Relaxed structures: Ag2ZnSnS4

In Ag2ZnSnS4, a fraction x of the Ag atoms was replaced by Na. Every composition used one cell of 8 atoms with 2 of these sites, and the atoms and the lattice relaxed.

Ag2ZnSnS4 (I-42m), relaxed in PBEsol (VASP):
{"group": "I-42m", "cell": {"a": 5.473, "c": 11.88}, "sites": [["Ag", "4d", 0, 0.5, 0.25], ["S", "8i", 0.2428, 0.2428, 0.1177], ["Sn", "2b", 0, 0, 0.5], ["Zn", "2a", 0, 0, 0]]}

Ag2ZnSnS4 (I-42m), relaxed in r2SCAN (GPAW):
{"group": "I-42m", "cell": {"a": 5.472, "c": 12.232}, "sites": [["Ag", "4d", 0, 0.5, 0.25], ["S", "8i", 0.2441, 0.2441, 0.114], ["Sn", "2b", 0, 0, 0.5], ["Zn", "2a", 0, 0, 0]]}

Ag2ZnSnS4 (I-42m), relaxed in MS-PBEl (VASP):
{"group": "I-42m", "cell": {"a": 5.547, "c": 12.169}, "sites": [["Ag", "4d", 0, 0.5, 0.25], ["S", "8i", 0.245, 0.245, 0.1153], ["Sn", "2b", 0, 0, 0.5], ["Zn", "2a", 0, 0, 0]]}

Ag2ZnSnS4 (I-42m), relaxed in r2SCAN0 (VASP):
{"group": "I-42m", "cell": {"a": 5.466, "c": 12.229}, "sites": [["Ag", "4d", 0, 0.5, 0.25], ["S", "8i", 0.2463, 0.2463, 0.1132], ["Sn", "2b", 0, 0, 0.5], ["Zn", "2a", 0, 0, 0]]}

NaAgZnSnS4 (I-4), relaxed in LDA (GPAW):
{"group": "I-4", "cell": {"a": 5.365, "c": 12.395}, "sites": [["Ag", "2c", 0, 0.5, 0.25], ["Na", "2d", 0, 0.5, 0.75], ["S", "8g", 0.2309, 0.2532, 0.1123], ["Sn", "2b", 0, 0, 0.5], ["Zn", "2a", 0, 0, 0]]}

NaAgZnSnS4 (I-4), relaxed in r2SCAN (GPAW):
{"group": "I-4", "cell": {"a": 5.452, "c": 12.748}, "sites": [["Ag", "2c", 0, 0.5, 0.25], ["Na", "2d", 0, 0.5, 0.75], ["S", "8g", 0.2364, 0.2531, 0.1097], ["Sn", "2b", 0, 0, 0.5], ["Zn", "2a", 0, 0, 0]]}

NaAgZnSnS4 (I-4), relaxed in MS-PBEl (VASP):
{"group": "I-4", "cell": {"a": 5.52, "c": 12.791}, "sites": [["Ag", "2c", 0, 0.5, 0.25], ["Na", "2d", 0, 0.5, 0.75], ["S", "8g", 0.2357, 0.2557, 0.11], ["Sn", "2b", 0, 0, 0.5], ["Zn", "2a", 0, 0, 0]]}

NaAgZnSnS4 (I-4), relaxed in r2SCAN0 (VASP):
{"group": "I-4", "cell": {"a": 5.448, "c": 12.705}, "sites": [["Ag", "2c", 0, 0.5, 0.25], ["Na", "2d", 0, 0.5, 0.75], ["S", "8g", 0.2396, 0.2541, 0.1094], ["Sn", "2b", 0, 0, 0.5], ["Zn", "2a", 0, 0, 0]]}

Na2ZnSnS4 (I-42m), relaxed in PBEsol (VASP):
{"group": "I-42m", "cell": {"a": 5.438, "c": 13.251}, "sites": [["Na", "4d", 0, 0.5, 0.25], ["S", "8i", 0.2446, 0.2446, 0.1057], ["Sn", "2b", 0, 0, 0.5], ["Zn", "2a", 0, 0, 0]]}

Na2ZnSnS4 (I-42m), relaxed in LDA (GPAW):
{"group": "I-42m", "cell": {"a": 5.365, "c": 13.06}, "sites": [["Na", "4d", 0, 0.5, 0.25], ["S", "8i", 0.2431, 0.2431, 0.1064], ["Sn", "2b", 0, 0, 0.5], ["Zn", "2a", 0, 0, 0]]}

Na2ZnSnS4 (I-42m), relaxed in r2SCAN (GPAW):
{"group": "I-42m", "cell": {"a": 5.468, "c": 13.24}, "sites": [["Na", "4d", 0, 0.5, 0.25], ["S", "8i", 0.2458, 0.2458, 0.1054], ["Sn", "2b", 0, 0, 0.5], ["Zn", "2a", 0, 0, 0]]}
